Mn2NiPd3Ge3 (Amm2)

Mn2NiPd3Ge3 was built from MnPdGe (P-62m) by replacing 33.3% of the Mn by Ni in an ordered pattern.

How was it computed?
We optimised the atoms and lattice with plane-wave PBEsol in Quantum ESPRESSO, keeping the symmetry. We then ran r2SCAN (VASP) on the result.

Computing times, on virtual CPUs of a shared server
Method | k-points | One run
PBEsol (Quantum ESPRESSO) | 5×5×10 | 2.5 min on 16 CPUs
r2SCAN (VASP) | 5×5×10 | not given
One run is the wall time to compute the 9-atom cell from scratch, at fixed geometry with those k-points, plus any analysis of its bands, orbitals and charges, which differs between methods.

A machine-learned potential finds that this structure, once disturbed, distorts and gains at least 9 meV per atom. The density of states is a broadened average over interpolated bands, and can be 20% or more from the value at the Fermi level itself. The formation energy's elemental references include antiferromagnetic fcc Mn. The spins were started parallel, and another order may lie lower.

Where are the atoms?
The crystal is orthorhombic (Amm2). Its primitive cell in extended XYZ format, in Å:
9
Lattice="7.0051 0.0367 0 -3.4708 6.0116 0 0 0 2.9716" pbc="T T T"
Ni -2.179 3.773 1.486
Mn 1.331 2.285 1.486
Mn 4.361 0.027 1.486
Ge -3.417 5.919 1.486
Ge 3.589 2.108 0
Ge -0.086 3.994 0
Pd -0.979 1.695 0
Pd 2.431 4.282 0
Pd 2.081 0.072 0

What does the calculation predict?
Property | PBEsol | r2SCAN
Formation energy (eV/atom) | −0.299 | n/a
Spin moment per atom (μB) | 0.76 | 0.81
Volume per atom (Å³) | 13.95 | n/a
Density of states within 0.4 eV of E_F (states/eV per atom) | 0.53 | 0.42

It has no band gap in PBEsol. The machine-learned potential SevenNet-0 has no result, as it relaxes the crystal to another structure.